Computed properties of CoPdSbAs (Pmm2)

CoPdSbAs was derived from CoNiPAs (Pmm2; itself made from NiAs by substitution) by replacing Ni by Pd, then replacing P by Sb.

r2SCAN: meta-GGA DFT (VASP), gave the structure
PBEsol: plane-wave DFT (VASP), relaxed for itself
SevenNet-l3i5: machine-learned potential, relaxed for itself

Computing times, on virtual CPUs of a shared Intel Xeon server
Method | k-points | One run
r2SCAN (VASP) | 10×7×6 | 6 min on 2 CPUs
PBEsol (VASP) | 10×7×6 | 2.6 min on 1 CPU
revTPSS (VASP) | 10×7×6 | 6.7 min on 2 CPUs
SevenNet-l3i5 | n/a | under 1 s on 1 CPU
One run is the wall time to compute the 8-atom cell from scratch, at fixed geometry with those k-points, plus any analysis of its bands, orbitals and charges, which differs between methods.

The properties listed below are for a state with no moment on Co. The density of states is a broadened average over interpolated bands, and can be 20% or more from the value at the Fermi level itself.

The crystal is orthorhombic (Pmm2). Its primitive cell in extended XYZ format, in Å:
8
Lattice="3.7772 0 0 0 5.3725 0 0 0 6.7023" pbc="T T T"
Sb 1.889 0 0.989
Sb 0 0 4.635
Co 0 3.935 0.019
Co 0 1.438 0.019
Pd 1.889 4 3.324
Pd 1.889 1.372 3.324
As 0 2.686 2.043
As 1.889 2.686 5.754

Property | r2SCAN | PBEsol | SevenNet-l3i5
Formation energy (eV/atom) | −0.201 | −0.283 | −0.288
Volume per atom (Å³) | 17.00 | 16.66 | 17.33
Density of states at E_F (states/eV per atom) | 0.56 | 0.59 | n/a

It has no band gap in r2SCAN.

At 0 K, SevenNet-l3i5 finds it unstable, with imaginary vibration at the zone centre (down to 34i cm⁻¹).